Trigonal RuIr3Ni4Ge4 from first principles

This crystal was derived from PdCo3Ni4Ge4 (P3m1; itself made from Ni2Ge by substitution) by replacing Pd by Ru, then replacing Co by Ir.

We optimised the atoms and lattice with plane-wave PBEsol in VASP, keeping the symmetry. For comparison we relaxed it with the machine-learned potential PET-OMat-S.

Computing times, on virtual CPUs of a shared Intel Xeon server
Method | k-points | One run
PBEsol (VASP) | 10×10×3 | 2.3 min on 4 CPUs
PET-OMat-S | n/a | under 1 s on 1 CPU
One run is the wall time to compute the 12-atom cell from scratch, at fixed geometry with those k-points, plus any analysis of its bands, orbitals and charges, which differs between methods.

The properties listed below are for a state with no moment on Ni. The density of states is a broadened average over interpolated bands, and can be 20% or more from the value at the Fermi level itself.

The crystal is trigonal (P3m1). Its primitive cell in POSCAR format:
RuIr3Ni4Ge4
1.0
4.1444 0 0
-2.0722 3.5892 0
0 0 10.4218
Ir Ni Ge Ru
3 4 4 1
Direct
0.6667 0.3333 0.1399
0.6667 0.3333 0.6439
0 0 0.4944
0 0 0.0018
0 0 0.2437
0.3333 0.6667 0.8704
0 0 0.7651
0.6667 0.3333 0.392
0.3333 0.6667 0.1008
0.6667 0.3333 0.8869
0.3333 0.6667 0.6173
0.3333 0.6667 0.3438

At 0 K, PET-OMat-S finds a vibration that is very soft or unstable.

Formation energy (eV/atom): PBEsol gives −0.169, PET-OMat-S gives −0.130
Volume per atom (Å³): PBEsol gives 12.92, PET-OMat-S gives 13.64
Bulk modulus (GPa): PET-OMat-S gives 162
Density of states within 0.4 eV of E_F (states/eV per atom): PBEsol gives 0.66

It has no band gap in PBEsol, and the states at the Fermi level are mainly Ni d and Ir d.